Relaxed structures: NiSi2

Biaxial strain was applied to NiSi2 in the (110) plane. Positive strain is tensile. The atoms and the rest of the lattice relaxed, so that the only stress is the imposed one.

NiSi2 (Fm-3m), -0.8% biaxial strain in the (110) plane, relaxed in LDA (Quantum ESPRESSO) (doubtful):
{"group": "Immm", "cell": {"a": 3.752, "b": 3.815, "c": 5.307}, "sites": [["Ni", "2a", 0, 0, 0], ["Si", "4j", 0, 0.5, 0.248]]}

NiSi2 (Fm-3m), -1.6% biaxial strain in the (110) plane, relaxed in LDA (Quantum ESPRESSO) (doubtful):
{"group": "Immm", "cell": {"a": 3.722, "b": 3.847, "c": 5.264}, "sites": [["Ni", "2a", 0, 0, 0], ["Si", "4j", 0, 0.5, 0.2462]]}

NiSi2 (Fm-3m), -2.4% biaxial strain in the (110) plane, relaxed in LDA (Quantum ESPRESSO) (doubtful):
{"group": "Immm", "cell": {"a": 3.692, "b": 3.885, "c": 5.221}, "sites": [["Ni", "2a", 0, 0, 0], ["Si", "4j", 0, 0.5, 0.244]]}

NiSi2 (Fm-3m), -2.4% biaxial strain in the (110) plane, other dimensions held, relaxed in LDA (Quantum ESPRESSO) (doubtful):
{"group": "Immm", "cell": {"a": 3.692, "b": 3.783, "c": 5.221}, "sites": [["Ni", "2a", 0, 0, 0], ["Si", "4j", 0, 0.5, 0.2471]]}
